Relaxed structures: CdAl2O4

In CdAl2O4 at 4 GPa, every Al atom was replaced by Sc or Ga. Each began in the structure of CdAl2O4, and the atoms and the lattice relaxed at 4 GPa within its symmetry.

CdAl2O4 (Fd-3m), at 4 GPa, relaxed in OFR2 (VASP):
{"group": "Fd-3m", "origin": 2, "cell": {"a": 8.334}, "sites": [["Al", "16d", 0, 0, 0.5], ["Cd", "8a", 0.125, 0.125, 0.125], ["O", "32e", 0.0201, 0.0201, 0.7299]]}

CdAl2O4 (Fd-3m), at 4 GPa, relaxed in WC (SIESTA):
{"group": "Fd-3m", "origin": 2, "cell": {"a": 8.361}, "sites": [["Al", "16d", 0, 0, 0.5], ["Cd", "8a", 0.125, 0.125, 0.125], ["O", "32e", 0.0198, 0.0198, 0.7302]]}

CdSc2O4 (Fd-3m), at 4 GPa, relaxed in PBEsol (VASP):
{"group": "Fd-3m", "origin": 2, "cell": {"a": 8.906}, "sites": [["Cd", "8a", 0.125, 0.125, 0.125], ["O", "32e", 0.0153, 0.0153, 0.7347], ["Sc", "16d", 0, 0, 0.5]]}

CdGa2O4 (Fd-3m), at 4 GPa, relaxed in OFR2 (VASP):
{"group": "Fd-3m", "origin": 2, "cell": {"a": 8.565}, "sites": [["Cd", "8a", 0.125, 0.125, 0.125], ["Ga", "16d", 0, 0, 0.5], ["O", "32e", 0.0179, 0.0179, 0.7321]]}

CdGa2O4 (Fd-3m), at 4 GPa, relaxed in WC (SIESTA):
{"group": "Fd-3m", "origin": 2, "cell": {"a": 8.607}, "sites": [["Cd", "8a", 0.125, 0.125, 0.125], ["Ga", "16d", 0, 0, 0.5], ["O", "32e", 0.0175, 0.0175, 0.7325]]}
